Relaxed structures: Li6CuAl

The amount of Ag in Li6CuAl was varied, by putting it in place of one Li atom (site 1 of 2) in cells of 24, 16 and 8 atoms. In each cell the atoms and the lattice relaxed.

Li6CuAl (P-6m2), relaxed in PBEsol (VASP):
{"group": "P-6m2", "cell": {"a": 5.641, "c": 4.642}, "sites": [["Al", "1e", "2/3", "1/3", 0], ["Cu", "1d", "1/3", "2/3", 0.5], ["Li", "3j", 0.1738, 0.3476, 0], ["Li", "3k", 0.3438, 0.1719, 0.5]]}

Li6CuAl (P-6m2), relaxed in PBEsol+D3(BJ) (Quantum ESPRESSO):
{"group": "P-6m2", "cell": {"a": 5.473, "c": 4.514}, "sites": [["Al", "1e", "2/3", "1/3", 0], ["Cu", "1d", "1/3", "2/3", 0.5], ["Li", "3j", 0.1733, 0.3466, 0], ["Li", "3k", 0.3406, 0.1703, 0.5]]}

Li6CuAl (P-6m2), relaxed in vdW-DF-C09 (SIESTA):
{"group": "P-6m2", "cell": {"a": 5.678, "c": 4.663}, "sites": [["Al", "1e", "2/3", "1/3", 0], ["Cu", "1d", "1/3", "2/3", 0.5], ["Li", "3j", 0.1734, 0.3468, 0], ["Li", "3k", 0.3413, 0.1706, 0.5]]}

Ag substituting for Li (site 1 of 2) in Li6CuAl (P-6m2), 5.56% Ag, relaxed in r2SCAN (VASP) (doubtful):
24
Lattice="-5.6761 -0.0594 -4.6145 2.8895 4.886 -4.6145 2.7986 -4.8474 -4.6292" pbc="T T T"
Li -1.362 0.815 -11.562
Li -1.543 -0.881 -9.255
Li 1.428 -0.844 -9.304
Li 0 1.644 -9.307
Al 2.809 1.612 -9.297
Li -2.887 -3.262 -9.178
Al -0.069 -3.294 -9.186
Li -1.355 3.991 -9.161
Li 0.012 -1.661 -6.953
Ag -1.372 -4.033 -6.934
Li 1.374 -4.021 -6.915
Cu -2.774 -1.661 -6.913
Cu 2.808 -1.62 -6.934
Li -4.172 0.804 -6.91
Li -1.429 0.864 -6.916
Li 1.508 0.857 -6.944
Li -2.754 3.226 -6.906
Li 2.931 3.203 -6.937
Cu 0.072 3.3 -6.94
Li -1.505 -0.878 -4.619
Li 1.442 -0.849 -4.617
Al 2.841 1.631 -4.619
Li -0.007 1.659 -4.622
Li 1.363 3.976 -4.598

Ag substituting for Li (site 1 of 2) in Li6CuAl (P-6m2), 5.56% Ag, relaxed in PBEsol (VASP):
24
Lattice="-5.647 -0.0501 -4.5863 2.8669 4.8654 -4.5863 2.7868 -4.8269 -4.5945" pbc="T T T"
Li -1.359 0.813 -11.496
Li 0.036 -1.603 -11.449
Li -1.521 -0.875 -9.179
Li 1.421 -0.835 -9.231
Li -0.005 1.631 -9.23
Al 2.79 1.609 -9.24
Al -0.068 -3.273 -9.118
Li -2.868 -3.237 -9.128
Li -1.365 3.988 -9.121
Ag -1.367 -4.013 -6.886
Li 1.379 -3.999 -6.876
Cu -2.769 -1.672 -6.867
Li 0.018 -1.641 -6.897
Cu 2.808 -1.602 -6.886
Li -4.148 0.792 -6.87
Li -1.424 0.852 -6.861
Li 1.484 0.87 -6.894
Li 2.897 3.198 -6.903
Cu 0.039 3.295 -6.897
Li -1.502 -0.872 -4.589
Li 1.441 -0.847 -4.594
Al 2.827 1.627 -4.589
Li -0.009 1.664 -4.584
Li 1.353 3.978 -4.585

Ag substituting for Li (site 1 of 2) in Li6CuAl (P-6m2), 5.56% Ag, relaxed in vdW-DF-C09 (SIESTA):
24
Lattice="-5.6654 -0.0374 -4.6115 2.8651 4.8877 -4.6115 2.8077 -4.8631 -4.6205" pbc="T T T"
Li -1.357 0.816 -11.556
Li 0.04 -1.604 -11.516
Li 1.431 -0.839 -9.288
Li -0.002 1.642 -9.284
Al -0.051 -3.287 -9.172
Li -2.864 -3.25 -9.173
Li -1.515 -0.872 -9.236
Li -1.375 4.019 -9.168
Ag -1.387 -4.049 -6.925
Li 1.391 -4.043 -6.911
Cu -2.78 -1.664 -6.901
Li 0.007 -1.646 -6.938
Cu 2.805 -1.628 -6.925
Li -4.185 0.808 -6.904
Li -1.419 0.852 -6.903
Li 1.477 0.851 -6.937
Cu 0.039 3.304 -6.939
Al -0.06 -3.272 -4.677
Li -1.495 -0.869 -4.615
Li 1.447 -0.851 -4.622
Al 2.836 1.632 -4.615
Li -0.009 1.67 -4.607
Li 1.357 4.003 -4.605
Li 0.033 -1.664 -2.326

Ag substituting for Li (site 1 of 2) in Li6CuAl (P-6m2), 8.33% Ag, relaxed in r2SCAN (VASP) (doubtful):
16
Lattice="5.6776 0.0975 0 -2.7544 4.7707 0 0 0 9.2171" pbc="T T T"
Li -0.002 1.619 0.036
Al 2.817 1.626 0.047
Li -1.353 3.959 0.036
Ag 1.564 0.903 2.304
Li 4.356 0.953 2.304
Cu 0.111 3.244 2.304
Li 3.003 3.296 2.304
Li -0.002 1.619 4.572
Al 2.817 1.626 4.561
Li -1.353 3.959 4.572
Li 1.36 3.966 4.64
Li 1.487 0.859 6.913
Li 4.24 0.922 6.913
Cu 0.062 3.217 6.913
Li 2.919 3.211 6.913
Li 1.36 3.966 9.186

Ag substituting for Li (site 1 of 2) in Li6CuAl (P-6m2), 8.33% Ag, relaxed in PBEsol (VASP):
16
Lattice="5.6505 0.0939 0 -2.7439 4.7526 0 0 0 9.1673" pbc="T T T"
Li -0.005 1.616 0.042
Al 2.803 1.618 0.049
Li -1.347 3.94 0.042
Ag 1.554 0.897 2.292
Li 4.339 0.94 2.292
Cu 0.112 3.233 2.292
Li 2.984 3.288 2.292
Li -0.005 1.616 4.541
Al 2.803 1.618 4.535
Li -1.347 3.94 4.541
Li 1.361 3.954 4.606
Li 1.47 0.849 6.875
Li 4.215 0.908 6.875
Cu 0.062 3.204 6.875
Li 2.894 3.196 6.875
Li 1.361 3.954 9.145

Ag substituting for Li (site 1 of 2) in Li6CuAl (P-6m2), 8.33% Ag, relaxed in vdW-DF-C09 (SIESTA):
16
Lattice="5.6624 0.0768 0 -2.7647 4.7886 0 0 0 9.2145" pbc="T T T"
Li -0.006 1.622 0.044
Li -1.364 3.972 0.044
Al 2.813 1.624 0.051
Ag 1.529 0.883 2.304
Li 4.344 0.915 2.304
Cu 0.094 3.247 2.304
Li 2.965 3.305 2.304
Li -0.006 1.622 4.563
Al 2.813 1.624 4.557
Li -1.364 3.972 4.563
Li 1.354 3.974 4.638
Li 1.469 0.848 6.911
Li 4.241 0.899 6.911
Cu 0.047 3.22 6.911
Li 2.899 3.223 6.911
Li 1.354 3.974 9.184

Ag substituting for Li (site 1 of 2) in Li6CuAl (P-6m2), 16.7% Ag, relaxed in r2SCAN (VASP) (doubtful):
8
Lattice="0 0 4.5458 5.6874 0.1714 0 -2.6953 4.6684 0" pbc="T T T"
Li 0.004 1.543 0
Al 2.819 1.628 0
Li -1.357 3.9 0
Li 1.354 3.894 0
Ag 1.584 0.915 2.273
Li 4.38 0.992 2.273
Cu 0.136 3.191 2.273
Li 3.049 3.297 2.273

Ag substituting for Li (site 1 of 2) in Li6CuAl (P-6m2), 16.7% Ag, relaxed in PBEsol (VASP):
8
Lattice="0 0 4.5207 5.6603 0.1655 0 -2.6869 4.6538 0" pbc="T T T"
Li -0.002 1.544 0
Al 2.796 1.614 0
Li -1.351 3.88 0
Li 1.361 3.888 0
Ag 1.566 0.904 2.26
Li 4.354 0.984 2.26
Cu 0.141 3.184 2.26
Li 3.029 3.278 2.26

Ag substituting for Li (site 1 of 2) in Li6CuAl (P-6m2), 16.7% Ag, relaxed in PBEsol+D3(BJ) (Quantum ESPRESSO):
8
Lattice="0 0 4.4058 5.4929 0.1403 0 -2.6249 4.5465 0" pbc="T T T"
Li -0.01 1.506 0
Al 2.725 1.573 0
Li -1.326 3.785 0
Li 1.323 3.795 0
Ag 1.491 0.861 2.203
Li 4.224 0.935 2.203
Cu 0.124 3.103 2.203
Li 2.921 3.19 2.203

Ag substituting for Li (site 1 of 2) in Li6CuAl (P-6m2), 16.7% Ag, relaxed in vdW-DF-C09 (SIESTA):
8
Lattice="0 0 4.531 5.6652 0.1395 0 -2.7118 4.697 0" pbc="T T T"
Li -0.001 1.556 0
Al 2.81 1.622 0
Li -1.365 3.918 0
Li 1.347 3.909 0
Ag 1.543 0.891 2.266
Li 4.359 0.957 2.266
Cu 0.112 3.196 2.266
Li 3.008 3.297 2.266
